Magnetic moments of NaCo3F7 (C2/c)

The starting structure is that of NaCu3F7 (C2/c), with Cu replaced by Co.

VASP relaxed the atoms and the lattice in PBE+U, with PBE PAW potentials (F, Na_pv, Co), a 520 eV cutoff, Gaussian smearing of 0.05 eV, U = 3.32 eV on Co d and 4×4×4 k-points along the computed cell's own vectors. r2SCAN was run once at that geometry, with no U, from the same starting spins. The spins are collinear and spin–orbit coupling is left out, so no moment has an orbital part. An atom's moment is the part within a sphere round it, so the atoms' moments needn't add up to the cell's. In a test, such moments on V to Ni lay typically 0.2 to 0.4 μB from measured ordered moments. In a test, a search of spin orders like the one below ended with antiparallel spins for three in four known antiferromagnets, and with parallel ones for seven in eight ferromagnets.

Computing times, on virtual CPUs of a shared server
Method | k-points | Work | Runs | Total CPU time
PBE+U (VASP) | 4×4×4 | 1 cell of 22 atoms, relaxed | 5 | 35 h
r2SCAN (VASP) | 4×4×4 | 1 cell of 22 atoms, fixed geometry | 1 | 20 h
A total includes any relaxation, mostly from another method's geometry, and further runs for band edges, spin states, other properties or references, whose cells and meshes can differ.

A machine-learned potential finds that the relaxed structure, once disturbed, distorts and gains about 11 meV per atom or more. The PBE+U formation energy is against the pure elements, each relaxed by the same method but with no U on Co. It includes the fitted corrections of Wang et al. (2021) that the Materials Project uses: −0.462 eV for each F and −1.638 eV for each Co. In a test on known compounds, such values lay typically 0.05 eV per atom from measured enthalpies, and over 0.18 in one case of ten. It doesn't show whether the crystal is stable against other compounds.

The crystal is monoclinic (C2/c). Its 22-atom cell in JSON:
{"lattice_angstrom": [[6.2417, -3.6586, -0.1696], [6.2417, 3.6586, -0.1696], [-3.8144, 0.0, 6.2137]], "species": ["F", "F", "F", "F", "F", "F", "F", "F", "F", "F", "F", "F", "F", "F", "Na", "Na", "Co", "Co", "Co", "Co", "Co", "Co"], "fractional": [[0.8948, 0.1052, 0.25], [0.1052, 0.8948, 0.75], [0.3489, 0.3205, 0.093], [0.6795, 0.6511, 0.407], [0.6511, 0.6795, 0.907], [0.3205, 0.3489, 0.593], [0.3553, 0.9615, 0.1623], [0.0385, 0.6447, 0.3377], [0.1109, 0.6804, 0.967], [0.3196, 0.8891, 0.533], [0.8891, 0.3196, 0.033], [0.6804, 0.1109, 0.467], [0.9615, 0.3553, 0.6623], [0.6447, 0.0385, 0.8377], [0.5, 0.5, 0.0], [0.5, 0.5, 0.5], [0.5, 0.0, 0.5], [0.0, 0.5, 0.0], [0.0, 0.0, 0.5], [0.0, 0.0, 0.0], [0.0, 0.5, 0.5], [0.5, 0.0, 0.0]]}

Spin moments in μB, in the same order of atoms:
PBE+U: 0.07 0.07 0.06 0.06 0.06 0.06 0.07 0.07 0.06 0.06 0.06 0.06 0.07 0.07 0.00 0.00 2.80 2.80 2.80 2.80 2.80 2.80
r2SCAN: 0.09 0.09 0.07 0.07 0.07 0.07 0.09 0.09 0.08 0.08 0.08 0.08 0.09 0.09 0.00 0.00 2.78 2.78 2.77 2.77 2.76 2.76

Net spin moment of the 22-atom cell: PBE+U gives 18.00 μB, r2SCAN gives 18.00 μB
Formation energy: PBE+U gives −2.421 eV/atom
Volume: PBE+U gives 12.68 Å³ per atom

In PBE+U the state given has parallel spins, and a gap at the computed k-points. Its spins started with sizes of 4 μB on Co. The crystal was first relaxed from a start with parallel spins, and one other pattern of signs was then tried at that geometry. The first state is the one given. The other had antiparallel spins that don't cancel, with a net moment of 12.00 μB for this cell, and lay 297 meV per atom of Co above it. An order that wasn't tried may lie lower. The relaxation kept the symmetry of the atoms and their starting spins. Any distortions of under 0.02 Å were then averaged out.